Relaxed structures: Pt2CuAl3

One point defect at a time was put into Pt2CuAl3: Al vacancy (next to 4 Pt); Al vacancy (next to 5 Al, 1 Cu and 4 Pt); Al-on-Pt antisite (next to 6 Al and 2 Cu). The perfect cell has 24 atoms. Its lattice was held, and the atoms relaxed.

Pt2CuAl3 (P-4m2), relaxed in r2SCAN:
{"group": "P-4m2", "cell": {"a": 4.158, "c": 11.635}, "sites": [["Al", "2g", 0, 0.5, 0.3699], ["Al", "2g", 0, 0.5, 0.6255], ["Al", "2g", 0, 0.5, 0.8804], ["Cu", "2g", 0, 0.5, 0.1243], ["Pt", "1b", 0.5, 0.5, 0], ["Pt", "1c", 0.5, 0.5, 0.5], ["Pt", "2e", 0, 0, 0.2503]]}

Pt2CuAl3 (P-4m2), relaxed in PBEsol:
{"group": "P-4m2", "cell": {"a": 4.15, "c": 11.605}, "sites": [["Al", "2g", 0, 0.5, 0.3693], ["Al", "2g", 0, 0.5, 0.6255], ["Al", "2g", 0, 0.5, 0.8809], ["Cu", "2g", 0, 0.5, 0.1241], ["Pt", "1b", 0.5, 0.5, 0], ["Pt", "1c", 0.5, 0.5, 0.5], ["Pt", "2e", 0, 0, 0.2499]]}

A neutral Al vacancy (next to 4 Pt) in Pt2CuAl3 (P-4m2), 24-atom cell, relaxed in r2SCAN:
23
Lattice="-4.158 4.158 0 -4.158 -4.158 0 4.158 0 11.6346" pbc="T T T"
Al -4.158 -2.079 1.378
Cu -6.237 0 1.449
Cu -2.079 0 1.444
Al -4.158 2.079 1.378
Pt -4.148 0 2.933
Pt -0.01 0 2.933
Al -6.237 0 4.327
Al -2.079 0 4.349
Al -4.158 -2.079 4.374
Al -4.158 2.079 4.374
Pt -2.079 -2.059 5.814
Pt -2.079 2.059 5.814
Al 0 -2.079 7.345
Al -2.079 0 7.282
Al 0 2.079 7.345
Pt -4.136 0 8.719
Pt -0.022 0 8.719
Cu 0 -2.079 10.169
Al -2.079 0 10.204
Al 2.079 0 10.212
Cu 0 2.079 10.169
Pt -2.079 -2.08 11.617
Pt -2.079 2.08 11.617

A neutral Al vacancy (next to 4 Pt) in Pt2CuAl3 (P-4m2), 24-atom cell, relaxed in PBEsol:
23
Lattice="-4.1498 4.1498 0 -4.1498 -4.1498 0 4.1498 0 11.6049" pbc="T T T"
Al -4.15 -2.075 1.37
Cu -6.225 0 1.441
Cu -2.075 0 1.44
Al -4.15 2.075 1.37
Pt -4.142 0 2.921
Pt -0.008 0 2.921
Al -6.225 0 4.316
Al -2.075 0 4.332
Al -4.15 -2.075 4.363
Al -4.15 2.075 4.363
Pt -2.075 -2.062 5.804
Pt -2.075 2.062 5.804
Al 0 -2.075 7.332
Al -2.075 0 7.263
Al 0 2.075 7.332
Pt -4.128 0 8.7
Pt -0.022 0 8.7
Cu 0 -2.075 10.144
Cu 0 2.075 10.144
Al -2.075 0 10.186
Al 2.075 0 10.181
Pt -2.075 -2.079 11.587
Pt -2.075 2.079 11.587

A neutral Al vacancy (next to 5 Al, 1 Cu and 4 Pt) in Pt2CuAl3 (P-4m2), 24-atom cell, relaxed in r2SCAN:
23
Lattice="-4.158 4.158 0 -4.158 -4.158 0 4.158 0 11.6346" pbc="T T T"
Pt -6.237 -2.072 0.016
Pt -6.237 2.072 0.016
Al -4.158 -2.079 1.413
Al -4.158 2.079 1.413
Cu -6.237 0 1.454
Cu -2.079 0 1.5
Pt -4.203 0 2.94
Pt 0.045 0 2.94
Al -2.079 0 4.237
Al -4.158 -2.079 4.361
Al -4.158 2.079 4.361
Pt -2.079 -2.046 5.82
Pt -2.079 2.046 5.82
Al -2.079 0 7.238
Al 2.079 0 7.241
Al 0 -2.079 7.32
Al 0 2.079 7.32
Pt -4.148 0 8.702
Pt -0.01 0 8.702
Cu 0 -2.079 10.19
Al -2.079 0 10.233
Cu 0 2.079 10.19
Al 2.079 0 10.261

A neutral Al vacancy (next to 5 Al, 1 Cu and 4 Pt) in Pt2CuAl3 (P-4m2), 24-atom cell, relaxed in PBEsol:
23
Lattice="-4.1498 4.1498 0 -4.1498 -4.1498 0 4.1498 0 11.6049" pbc="T T T"
Pt -2.075 -2.076 0.016
Pt -2.075 2.076 0.016
Al -4.15 -2.075 1.407
Cu -6.225 0 1.436
Al -4.15 2.075 1.407
Cu -2.075 0 1.513
Pt -4.214 0 2.934
Pt 0.064 0 2.934
Al -2.075 0 4.211
Al -4.15 -2.075 4.35
Al -4.15 2.075 4.35
Pt -2.075 -2.044 5.799
Pt -2.075 2.044 5.799
Al -2.075 0 7.217
Al 2.075 0 7.213
Al 0 -2.075 7.308
Al 0 2.075 7.308
Pt -4.141 0 8.685
Pt -0.009 0 8.685
Cu 0 -2.075 10.166
Al -2.075 0 10.216
Al 2.075 0 10.236
Cu 0 2.075 10.166

A neutral Al-on-Pt antisite (next to 6 Al and 2 Cu) in Pt2CuAl3 (P-4m2), 24-atom cell, relaxed in r2SCAN:
24
Lattice="-4.158 4.158 0 -4.158 -4.158 0 4.158 0 11.6346" pbc="T T T"
Pt -2.079 -2.079 0.027
Pt -2.079 2.079 0.027
Al -4.158 -2.052 1.384
Al -4.158 2.052 1.384
Cu -6.222 0 1.456
Cu -2.094 0 1.456
Pt -4.158 0 2.932
Pt 0 0 2.876
Al -4.158 -2.098 4.342
Al -6.253 0 4.294
Al -2.063 0 4.294
Al -4.158 2.098 4.342
Pt -2.079 -2.079 5.795
Pt -2.079 2.079 5.795
Al -2.093 0 7.24
Al 2.093 0 7.24
Al 0 -2.105 7.286
Al 0 2.105 7.286
Pt -4.158 0 8.683
Al 0 0 8.898
Cu 0 -2.041 10.145
Cu 0 2.041 10.145
Al -2.253 0 10.326
Al 2.253 0 10.326

A neutral Al-on-Pt antisite (next to 6 Al and 2 Cu) in Pt2CuAl3 (P-4m2), 24-atom cell, relaxed in PBEsol:
24
Lattice="-4.1498 4.1498 0 -4.1498 -4.1498 0 4.1498 0 11.6049" pbc="T T T"
Pt -2.075 -2.075 0.024
Pt -2.075 2.075 0.024
Al -4.15 -2.046 1.375
Al -4.15 2.046 1.375
Cu -6.209 0 1.45
Cu -2.091 0 1.45
Pt -4.15 0 2.92
Pt 0 0 2.861
Al -4.15 -2.093 4.327
Al -6.24 0 4.273
Al -2.059 0 4.273
Al -4.15 2.093 4.327
Pt -2.075 -2.075 5.78
Pt -2.075 2.075 5.78
Al -2.082 0 7.223
Al 2.082 0 7.223
Al 0 -2.091 7.272
Al 0 2.091 7.272
Pt -4.15 0 8.648
Al 0 0 8.907
Cu 0 -2.055 10.125
Cu 0 2.055 10.125
Al -2.272 0 10.309
Al 2.272 0 10.309
